Relaxed structures: Cd4S3Se

One point defect at a time was put into Cd4S3Se: Se vacancy (site 1 of 2); Cd vacancy (site 1 of 8). The perfect cell has 48 atoms. Its lattice was held, and the atoms relaxed.

Cd4S3Se (R3m), relaxed in r2SCAN+D3(BJ)-ATM:
{"group": "R3m", "cell": {"a": 4.183, "c": 82.063}, "sites": [["Cd", "3a", 0, 0, 0.1246], ["Cd", "3a", 0, 0, 0.2504], ["Cd", "3a", 0, 0, 0.3729], ["Cd", "3a", 0, 0, 0.5022], ["Cd", "3a", 0, 0, 0.6246], ["Cd", "3a", 0, 0, 0.7505], ["Cd", "3a", 0, 0, 0.8763], ["Cd", "3a", 0, 0, 0.9987], ["S", "3a", 0, 0, 0.0296], ["S", "3a", 0, 0, 0.2813], ["S", "3a", 0, 0, 0.5331], ["S", "3a", 0, 0, 0.6555], ["S", "3a", 0, 0, 0.7813], ["S", "3a", 0, 0, 0.9072], ["Se", "3a", 0, 0, 0.1568], ["Se", "3a", 0, 0, 0.4051]]}

A neutral Se vacancy (site 1 of 2) in Cd4S3Se (R3m), 48-atom cell, relaxed in r2SCAN:
47
Lattice="0 7.2735 0 -6.299 3.6368 0 0 -2.4245 27.4614" pbc="T T T"
Cd -6.262 3.619 0.066
Cd -2.136 3.619 0.066
Cd -4.199 7.319 0.067
S -6.23 3.601 2.639
S -2.169 3.601 2.639
S -4.199 7.36 2.641
Cd 0 2.429 3.369
Cd -2.1 6.066 3.369
Cd -4.199 2.432 3.793
Se -6.293 6.058 6.013
Se -2.105 6.058 6.013
Cd -4.199 4.389 6.649
Cd -2.467 1.428 6.66
Cd -5.931 8.701 6.66
S -2.145 1.236 9.233
S -4.199 4.792 9.224
S -6.254 8.509 9.233
Cd -0.025 0.014 10.092
Cd -2.074 3.651 10.092
Cd -4.199 7.236 10.088
Se -0.012 0.006 12.773
Se -2.088 3.642 12.773
Se -4.199 7.257 12.77
Cd -4.199 2.422 13.777
Cd 0 2.423 13.822
Cd -2.1 6.06 13.822
S -4.199 2.425 16.354
S -0.001 2.424 16.383
S -2.099 6.061 16.383
Cd -2.107 1.215 17.232
Cd -4.199 4.843 17.232
Cd -6.292 8.488 17.232
S -2.103 1.213 19.805
S -4.199 4.85 19.805
S -6.296 8.486 19.805
Cd -0.001 0.001 20.66
Cd -2.099 3.638 20.66
Cd -4.199 7.273 20.672
S 0 0.002 23.232
S -2.099 3.639 23.232
S -4.199 7.275 23.247
Cd -4.199 2.432 24.095
Cd -0.005 2.424 24.096
Cd -2.095 6.06 24.096
S -0.024 2.413 26.669
S -4.199 2.456 26.668
S -2.076 6.05 26.669

A neutral Se vacancy (site 1 of 2) in Cd4S3Se (R3m), 48-atom cell, relaxed in PBEsol:
47
Lattice="0 7.2085 0 -6.2428 3.6043 0 0 -2.4028 27.2184" pbc="T T T"
Cd -6.205 3.586 0.074
Cd -2.118 3.586 0.074
Cd -4.162 7.255 0.076
S -6.172 3.567 2.626
S -2.152 3.567 2.626
S -4.162 7.296 2.627
Cd 0 2.407 3.346
Cd -2.081 6.011 3.346
Cd -4.162 2.409 3.78
Se -6.239 6.004 5.969
Se -2.085 6.004 5.969
Cd -2.465 1.425 6.586
Cd -4.162 4.336 6.577
Cd -5.858 8.634 6.586
S -2.126 1.225 9.137
S -4.162 4.749 9.13
S -6.197 8.434 9.137
Cd -0.025 0.014 9.989
Cd -2.056 3.618 9.989
Cd -4.162 7.172 9.987
Se -0.013 0.006 12.649
Se -2.068 3.611 12.649
Se -4.162 7.191 12.648
Cd -4.162 2.401 13.651
Cd 0 2.402 13.699
Cd -2.081 6.006 13.699
S -4.162 2.403 16.204
S -0.001 2.402 16.236
S -2.08 6.006 16.236
Cd -2.089 1.204 17.079
Cd -4.162 4.799 17.079
Cd -6.235 8.413 17.079
S -2.084 1.202 19.63
S -4.162 4.807 19.63
S -6.239 8.41 19.63
Cd -0.001 0.001 20.48
Cd -2.08 3.605 20.48
Cd -4.162 7.208 20.492
S 0 0.002 23.03
S -2.081 3.606 23.03
S -4.162 7.21 23.045
Cd -4.162 2.41 23.888
Cd -0.005 2.402 23.889
Cd -2.076 6.006 23.889
S -4.162 2.435 26.439
S -0.025 2.391 26.44
S -2.056 5.995 26.44

A neutral Se vacancy (site 1 of 2) in Cd4S3Se (R3m), 48-atom cell, relaxed in r2SCAN+D3(BJ)-ATM:
47
Lattice="0 7.2449 0 -6.2743 3.6225 0 0 -2.415 27.3545" pbc="T T T"
Cd -6.233 3.602 0.08
Cd -2.133 3.602 0.08
Cd -4.183 7.296 0.081
S -6.194 3.58 2.643
S -2.172 3.58 2.643
S -4.183 7.344 2.645
Cd 0 2.419 3.351
Cd -2.091 6.042 3.351
Cd -4.183 2.421 3.843
Se -6.27 6.035 5.991
Se -2.096 6.035 5.991
Cd -2.469 1.427 6.616
Cd -4.183 4.366 6.607
Cd -5.897 8.672 6.616
S -2.14 1.233 9.179
S -4.183 4.77 9.172
S -6.226 8.478 9.179
Cd -0.029 0.016 10.039
Cd -2.062 3.639 10.039
Cd -4.183 7.203 10.036
Se -0.013 0.006 12.71
Se -2.078 3.629 12.71
Se -4.183 7.227 12.708
Cd -4.183 2.413 13.714
Cd 0 2.414 13.764
Cd -2.092 6.036 13.764
S -4.183 2.415 16.282
S -0.001 2.414 16.315
S -2.091 6.036 16.315
Cd -2.1 1.21 17.164
Cd -4.183 4.823 17.164
Cd -6.266 8.455 17.164
S -2.095 1.208 19.728
S -4.183 4.831 19.727
S -6.27 8.453 19.728
Cd -0.001 0.001 20.583
Cd -2.09 3.624 20.583
Cd -4.183 7.244 20.597
S 0 0.002 23.145
S -2.091 3.624 23.145
S -4.183 7.246 23.163
Cd -4.183 2.423 24.01
Cd -0.005 2.414 24.011
Cd -2.086 6.036 24.011
S -0.028 2.402 26.575
S -4.183 2.451 26.574
S -2.064 6.024 26.575

A neutral Cd vacancy (site 1 of 8) in Cd4S3Se (R3m), 48-atom cell, relaxed in r2SCAN:
47
Lattice="0 7.2735 0 -6.299 3.6368 0 0 -2.4245 27.4614" pbc="T T T"
S -4.199 7.275 2.307
S 0 0.002 2.439
S -2.1 3.638 2.439
Cd -4.199 2.362 3.125
Cd -6.244 6.095 3.124
Cd -2.155 6.095 3.124
Se -4.199 2.425 5.848
Se 0 2.426 5.848
Se -2.1 6.062 5.848
Cd -2.102 1.212 6.854
Cd -4.199 4.853 6.854
Cd -6.297 8.485 6.854
S -2.099 1.213 9.406
S -4.199 4.849 9.406
S -0.001 4.85 9.406
Cd 0 0 10.24
Cd -2.1 3.637 10.24
Cd -4.199 7.274 10.238
Se 0 0 12.898
Se -2.1 3.636 12.898
Se -4.199 7.273 12.896
Cd -4.199 2.424 13.919
Cd 0.001 2.424 13.919
Cd -2.1 6.061 13.919
S -4.199 2.424 16.455
S 0.001 2.424 16.455
S -2.1 6.06 16.455
Cd -2.1 1.212 17.304
Cd -4.199 4.848 17.306
Cd 0 4.848 17.304
S -2.1 1.211 19.843
S -4.199 4.848 19.846
S 0 4.848 19.843
Cd -0.001 -0.002 20.7
Cd -2.099 3.635 20.7
Cd -4.199 7.274 20.7
S -0.004 -0.003 23.234
S -2.096 3.633 23.234
S -4.199 7.277 23.234
Cd -4.199 2.436 24.121
Cd -6.288 6.054 24.121
Cd -2.111 6.054 24.121
S -4.199 2.447 26.626
S -6.28 6.05 26.626
S -2.119 6.05 26.626
Cd -2.1 1.213 27.302
Cd 0 4.849 27.302

A neutral Cd vacancy (site 1 of 8) in Cd4S3Se (R3m), 48-atom cell, relaxed in PBEsol:
47
Lattice="0 7.2085 0 -6.2428 3.6043 0 0 -2.4028 27.2184" pbc="T T T"
S -4.162 7.211 2.228
S 0 0.002 2.41
S -2.081 3.607 2.41
Cd -4.162 2.331 3.083
Cd -6.179 6.047 3.082
Cd -2.145 6.047 3.082
Se -4.162 2.402 5.781
Se -6.241 6.009 5.78
Se -2.083 6.009 5.78
Cd -2.082 1.202 6.788
Cd -4.162 4.808 6.788
Cd -6.242 8.41 6.788
S -2.08 1.202 9.318
S -4.162 4.805 9.318
S -0.001 4.806 9.318
Cd 0 0 10.145
Cd -2.081 3.604 10.145
Cd -4.162 7.209 10.142
Se 0 -0.001 12.782
Se -2.081 3.603 12.782
Se -4.162 7.208 12.78
Cd -4.162 2.402 13.802
Cd 0.001 2.402 13.802
Cd -2.082 6.006 13.802
S -4.162 2.402 16.316
S 0 2.402 16.316
S -2.081 6.006 16.316
Cd -2.081 1.2 17.158
Cd -4.162 4.805 17.161
Cd 0 4.805 17.158
S -2.081 1.2 19.677
S -4.162 4.804 19.68
S 0 4.805 19.677
Cd -0.001 -0.002 20.528
Cd -2.08 3.603 20.528
Cd -4.162 7.208 20.528
S -0.003 -0.002 23.04
S -2.078 3.602 23.04
S -4.162 7.211 23.04
Cd -4.162 2.41 23.92
Cd -6.236 6.002 23.92
Cd -2.088 6.002 23.92
S -4.162 2.447 26.404
S -6.205 5.986 26.405
S -2.119 5.986 26.405
Cd -2.081 1.202 27.049
Cd 0 4.807 27.049

A neutral Cd vacancy (site 1 of 8) in Cd4S3Se (R3m), 48-atom cell, relaxed in r2SCAN+D3(BJ)-ATM:
47
Lattice="0 7.2449 0 -6.2743 3.6225 0 0 -2.415 27.3545" pbc="T T T"
S -4.183 7.247 2.241
S 0 0.002 2.43
S -2.092 3.624 2.43
Cd -4.183 2.342 3.099
Cd -6.21 6.076 3.098
Cd -2.156 6.076 3.098
Se -4.183 2.413 5.809
Se -6.272 6.04 5.809
Se -2.094 6.04 5.809
Cd -2.092 1.208 6.817
Cd -4.183 4.832 6.817
Cd 0.001 4.83 6.817
S -2.09 1.208 9.361
S -4.183 4.829 9.361
S -0.001 4.831 9.361
Cd 0 0 10.194
Cd -2.091 3.623 10.194
Cd -4.183 7.245 10.191
Se 0 -0.001 12.843
Se -2.091 3.622 12.843
Se -4.183 7.245 12.841
Cd -4.183 2.414 13.866
Cd -6.273 6.037 13.866
Cd -2.092 6.037 13.866
S -4.183 2.415 16.394
S -6.273 6.036 16.394
S -2.092 6.036 16.394
Cd -2.091 1.207 17.241
Cd -4.183 4.829 17.246
Cd 0 4.829 17.241
S -2.091 1.207 19.773
S -4.183 4.829 19.779
S 0 4.829 19.773
Cd -0.002 -0.002 20.63
Cd -2.089 3.62 20.63
Cd -4.183 7.246 20.63
S -0.008 -0.005 23.156
S -2.084 3.617 23.156
S -4.183 7.253 23.156
Cd -4.183 2.431 24.044
Cd -6.26 6.028 24.044
Cd -2.106 6.028 24.044
S -4.183 2.466 26.543
S -6.23 6.012 26.543
S -2.136 6.012 26.543
Cd -2.091 1.208 27.195
Cd 0 4.831 27.195
